Hf2ZrFe6Ni3 (R-3m)

The starting structure is that of ZrTi2Ni9 (R-3m), with the Ni on one of its sites replaced by Fe, and Ti replaced by Hf.

Method
VASP relaxed the atoms and the lattice in PBE, with PBE PAW potentials (Fe_pv, Ni_pv, Zr_sv, Hf_pv), a 520 eV cutoff, Gaussian smearing of 0.1 eV and 6×6×6 k-points along the computed cell's own vectors. The spins are collinear and spin–orbit coupling is left out, so no moment has an orbital part. An atom's moment is the part within a sphere round it, so the atoms' moments needn't add up to the cell's. In a test, such moments on V to Ni lay typically 0.2 to 0.4 μB from measured ordered moments. In a test, a search of spin orders like the one below ended with antiparallel spins for three in four known antiferromagnets, and with parallel ones for seven in eight ferromagnets.

Computing times, on virtual CPUs of a shared Intel Xeon server
Method | k-points | Work | Runs | Total CPU time
PBE (VASP) | 6×6×6 | 1 cell of 12 atoms, relaxed | 8 | 11 h
A total includes any relaxation, mostly from another method's geometry, and further runs for band edges, spin states, other properties or references, whose cells and meshes can differ.

A machine-learned potential finds that the relaxed structure, once disturbed, distorts and gains about 11 meV per atom or more. The PBE formation energy is against the pure elements, each relaxed by the same method, and has no fitted corrections. In a test on known compounds, such values lay typically 0.05 eV per atom from measured enthalpies, and over 0.18 in one case of ten. It doesn't show whether the crystal is stable against other compounds.

Results
Property | Method and value
Net spin moment of the 12-atom cell | PBE gives 11.65 μB
Formation energy | PBE gives −0.146 eV/atom
Volume | PBE gives 13.47 Å³ per atom

In PBE the state given has parallel spins, and no gap or one of under 0.1 eV. Its spins started with sizes of 3 μB on Fe and 1.5 μB on Ni. The crystal was first relaxed from a start with parallel spins, and two other patterns of signs were then tried at that geometry. The first state is the one given. The nearest other had antiparallel spins that cancel, and lay 22 meV per atom of Fe above it. An order that wasn't tried may lie lower. The relaxation kept the symmetry of the atoms and their starting spins. Any distortions of under 0.02 Å were then averaged out.

Structure
The crystal is trigonal (R-3m). Its 12-atom cell in POSCAR format:
Hf2ZrFe6Ni3
1.0
2.6506 4.5911 0
-2.6506 4.5911 0
0 -3.0607 6.6438
Fe Ni Zr Hf
6 3 1 2
Direct
0.2421 0.7118 0.6658
0.7118 0.2421 0.6658
0.7118 0.7118 0.6658
0.7579 0.2882 0.3342
0.2882 0.7579 0.3342
0.2882 0.2882 0.3342
0.5 0 0
0.5 0.5 0
0 0.5 0
0 0 0
0.7759 0.7759 0.3276
0.2241 0.2241 0.6724

Spin moments in μB, in the same order of atoms:
PBE: 2.03 2.03 2.03 2.03 2.03 2.03 0.19 0.19 0.19 −0.21 −0.32 −0.32